Crystal record: CaCuGa6 (P4/mmm)

CaCuGa6 was derived from CaAuGa6 (P4/mmm) by replacing Au by Cu.

How was it computed?
We optimised the atoms and lattice with plane-wave PBEsol in our DFT code, keeping the symmetry. For comparison we relaxed it with the machine-learned potential MACE-MPA-0.

Computing times, on virtual CPUs of a shared Intel Xeon server
Method | k-points | One run
PBEsol (our DFT code) | 8×8×5 | 60 s on 1 CPU
r2SCAN (our DFT code) | 8×8×5 | 89 s on 1 CPU
MS1 (VASP) | 8×8×5 | not given
HSE06 (our DFT code) | 7×7×4 | 90 s on 4 CPUs
MACE-MPA-0 | n/a | under 1 s on 1 CPU
One run is the wall time to compute the 8-atom cell from scratch, at fixed geometry with those k-points, plus any analysis of its bands, orbitals and charges, which differs between methods.

PBEsol: This metal's shear constants change too much with the k-mesh or smearing to give. The density of states is a broadened average over interpolated bands, and can be 20% or more from the value at the Fermi level itself.

Where are the atoms?
The crystal is tetragonal, P4/mmm (No. 123), with a = 4.310 Å, c = 7.777 Å. Its sites are Ca 1a (0, 0, 0); Ga 2h (1/2, 1/2, 0.154), 4i (0, 1/2, 0.332); Cu 1b (0, 0, 1/2).

What does the calculation predict?
Formation energy (eV/atom): PBEsol gives −0.298, MACE-MPA-0 gives −0.287
Volume per atom (Å³): PBEsol gives 18.06, MACE-MPA-0 gives 19.01
Bulk modulus (GPa): PBEsol gives 70, MACE-MPA-0 gives 55
Density of states at E_F (states/eV per atom): PBEsol gives 0.20
Highest phonon at Γ (cm⁻¹): PBEsol gives 261, MACE-MPA-0 gives 235

It has no band gap in PBEsol. It has none in HSE06 either.

What is known of its stability?
At 0 K, PBEsol in the program GPAW finds no imaginary vibration at the zone centre.